Crystal record: Cu3AgZn2Si2Se8 (C2)

This crystal was modelled from Cu2ZnSiTe4 (I-42m) by replacing 25% of the Cu by Ag in an ordered pattern, then replacing Te by Se.

VASP relaxed the cell in HSE06, with PBE PAW potentials (Si, Cu, Zn, Se, Ag), a 500 eV cutoff, Gaussian smearing of 0.02 eV, 25% exact exchange screened at 0.2 1/Å, and energies, forces and stresses corrected to twice the k-points along each axis by r2SCAN's change. A copy was also relaxed with r2SCAN (VASP).

Computing times, on virtual CPUs of a shared AMD EPYC server
Method | k-points | One run
HSE06 (VASP) | 3×3×2 | 9.3 min on 16 CPUs
r2SCAN (VASP) | 4×4×3 | 3.9 min on 12 CPUs
MS-PBEl (VASP) | 4×4×3 | 6.3 min on 4 CPUs
M08-SO (VASP) | 2×2×2 | 5.9 min on 8 CPUs
One run is the wall time to compute the 16-atom cell from scratch, at fixed geometry with those k-points, plus any analysis of its bands, orbitals and charges, which differs between methods. Semilocal runs correct the energies, forces and stresses of HSE06 (VASP) for a coarse k-mesh, and a single run's time leaves them out.

The HSE06 k-mesh is coarse, which can put its gap about 0.05 eV off.

The crystal is monoclinic (C2). Its primitive cell in POSCAR format:
Cu3AgZn2Si2Se8
1.0
-0.0002 -3.938 -5.7194
-0.0002 -3.938 5.7194
-7.8837 -0.0005 0
Si Ag Cu Zn Se
2 1 3 2 8
Direct
0.4979 0.498 0.9961
0.002 0.0021 0.5039
0 0.5 0.25
0.5005 0.9995 0.75
0.9949 0.5051 0.75
0.5051 0.9949 0.25
0.9984 0.9981 0.9969
0.5019 0.5016 0.5031
0.6006 0.3712 0.2334
0.1241 0.8754 0.7344
0.1467 0.3821 0.984
0.6456 0.8889 0.5014
0.6246 0.3759 0.7656
0.1288 0.8994 0.2666
0.6111 0.8544 0.9986
0.1179 0.3533 0.516

Band gap (eV): HSE06 gives 1.52, r2SCAN gives 0.74
Formation energy (eV/atom): HSE06 gives −0.526, r2SCAN gives −0.466
Volume per atom (Å³): HSE06 gives 22.20, r2SCAN gives 21.87

In HSE06 the gap is direct; the valence edge is mainly Se p and Cu d. M08-SO typically makes a semiconductor's gap 1.7 eV too wide. The hybrid M08-SO in the program VASP disagrees on the band gap, giving 3.63 eV. Local-orbital PBEsol in the program GPAW disagrees on the band gap, giving 0.27 eV.

At 0 K, the machine-learned potential PET-OMAD-S finds no imaginary vibration in a supercell of 64 atoms.